Crystal record: CrAl2B6 (R-3m)

CrAl2B6 was modelled from FeAl2B6 (R-3m; itself made from AlB2 by substitution) by replacing Fe by Cr.

How was it computed?
PBE: plane-wave DFT, gave the structure
MACE-MPA-0: machine-learned potential, relaxed for itself

Computing times, on virtual CPUs of a shared Intel Xeon (Granite Rapids) server
Method | k-points | One run
PBE | 8×8×8 | 22 s on 1 CPU
r2SCAN | 8×8×8 | 28 s on 1 CPU
MACE-MPA-0 | n/a | under 1 s on 1 CPU
One run is the wall time to compute the 9-atom cell from scratch, at fixed geometry with those k-points, plus any analysis of its bands, orbitals and charges, which differs between methods.

The density of states is a broadened average over interpolated bands, and can be 20% or more from the value at the Fermi level itself. The orbitals' densities at the program's own Fermi level add up to more than the PBE density of states. Two such values in three are over 10% too low, and some by half. The properties listed below are for a state with no moment on Cr.

What does the calculation predict?
Formation energy (eV/atom): PBE gives −0.162, MACE-MPA-0 gives −0.137
Volume per atom (Å³): PBE gives 8.06, MACE-MPA-0 gives 8.09
Bulk modulus (GPa): MACE-MPA-0 gives 278
Density of states at E_F (states/eV per atom): PBE gives 0.08

It has no band gap in PBE, and the states at the Fermi level are mainly Cr d.

What is known of its stability?
At 0 K, MACE-MPA-0 finds no imaginary vibration in a supercell of 72 atoms.

Where are the atoms?
The crystal is trigonal (R-3m). Its primitive cell in extended XYZ format, in Å:
9
Lattice="2.5649 1.4809 3.1822 -2.5649 1.4809 3.1822 0 -2.9617 3.1822" pbc="T T T"
B 0.856 -1.479 3.182
B -0.856 -1.479 3.182
B -1.709 -0.002 3.182
B 1.709 -0.002 3.182
B 0.853 1.481 3.182
B -0.853 1.481 3.182
Al 0 0 7.953
Al 0 0 1.594
Cr 0 0 4.773